Crystal record: ZnInAsSe (R3m)

The starting structure is a calculated one from the Alexandria database (agm005191227).

HSE06: hybrid DFT (our DFT code), gave the structure
r2SCAN: meta-GGA DFT (our DFT code), relaxed for itself
r2SCAN+SOC: meta-GGA DFT (our DFT code), at the HSE06 geometry

Computing times, on virtual CPUs of a shared AMD EPYC server
Method | k-points | One run
HSE06 (our DFT code) | 8×8×8 | 39 s on 6 CPUs
HSE06 (VASP) | 4×4×4 | not given
r2SCAN (our DFT code) | 8×8×8 | 54 s on 1 CPU
r2SCAN-L (VASP) | 8×8×8 | not given
r2SCAN+SOC (our DFT code) | 8×8×8 | 85 s on 1 CPU
HISS (our DFT code) | 4×4×4 | 46 s on 1 CPU
One run is the wall time to compute the 4-atom cell from scratch, at fixed geometry with those k-points, plus any analysis of its bands, orbitals and charges, which differs between methods. Semilocal runs correct the energies, forces and stresses of HSE06 (VASP) and HISS (our DFT code) for a coarse k-mesh, and a single run's time leaves them out.

The crystal is trigonal (R3m). Its primitive cell in JSON:
{"lattice_angstrom": [[2.1022, -3.6412, 0.0], [4.2045, 0.0, 0.0], [-2.1022, 1.2137, 6.8102]], "species": ["Zn", "As", "Se", "In"], "fractional": [[0.0, 0.0, 0.9999], [0.8801, 0.8801, 0.6403], [0.3727, 0.3727, 0.1182], [0.503, 0.503, 0.509]]}

Zn has 1 As at 2.45 and 3 Se at 2.56 Å; In has 3 As at 2.59 and 1 Se at 2.66 Å.

At 0 K, PBEsol in our DFT code finds no imaginary vibration at the zone centre.

Property | HSE06 | r2SCAN | r2SCAN+SOC
Band gap (eV) | 0.95 | 0.61 | 0.47
Formation energy (eV/atom) | −0.572 | −0.572 | n/a
Volume per atom (Å³) | 26.06 | 25.83 | n/a
Harmonic-mean electron mass (m_e) | n/a | 0.062 | 0.057
Harmonic-mean hole mass (m_e) | n/a | 0.13 | 0.11

In HSE06 the gap is direct; the valence edge is mainly As p; the conduction edge is mainly Zn s, As s, In s and Se s. rVV10 in the program VASP disagrees on the band gap, giving 0.00 eV. Local-orbital LDA in the program SIESTA disagrees on the band gap, giving 0.04 eV.